Relaxed structures: RuGeS

Films of RuGeS with (100) faces were cut to different thicknesses. Each has the bulk's composition, and bare surfaces. Indices refer to the conventional cell of the ordered crystal (Pmn21). The in-plane lattice was held at the bulk's, and all atoms relaxed.

The (100) surface of RuGeS (Pmn21), 4.5 Å film, relaxed in PBE (VASP):
9
Lattice="5.3611 0 0 0 6.0847 0 0 0 15.9738" pbc="T T F"
S 3.153 5.221 6.328
Ge 4.922 0.769 6.59
Ru 3.889 3.069 6.65
Ru 1.459 0.04 7.987
S 2.231 2.26 7.987
Ge 0.382 3.921 7.987
Ru 3.889 3.069 9.324
Ge 4.922 0.769 9.383
S 3.153 5.221 9.646

The (100) surface of RuGeS (Pmn21), 5.9 Å film, relaxed in PBE (VASP):
12
Lattice="5.3611 0 0 0 6.0847 0 0 0 17.4607" pbc="T T F"
S 3.073 5.255 6.296
Ru 3.875 3.065 6.628
Ge 4.851 0.803 6.721
S 2.246 2.226 7.92
Ge 0.368 3.874 7.903
Ru 1.512 6.074 7.986
Ru 3.849 3.032 9.475
S 3.115 5.268 9.541
Ge 4.993 0.832 9.557
Ge 0.511 3.845 10.739
Ru 1.486 0.023 10.832
S 2.288 2.212 11.165

The (100) surface of RuGeS (Pmn21), 7.4 Å film, relaxed in PBE (VASP):
15
Lattice="5.3611 0 0 0 6.0847 0 0 0 18.9476" pbc="T T F"
S 3.106 5.256 6.308
Ru 3.931 3.079 6.633
Ge 4.876 0.813 6.674
S 2.283 2.219 7.899
Ge 0.383 3.88 8.006
Ru 1.501 6.084 8.019
Ge 4.968 0.788 9.474
Ru 3.824 2.984 9.474
S 3.131 5.286 9.474
Ge 0.383 3.88 10.941
Ru 1.501 6.084 10.928
S 2.283 2.219 11.048
Ge 4.876 0.813 12.274
Ru 3.931 3.079 12.314
S 3.106 5.256 12.64
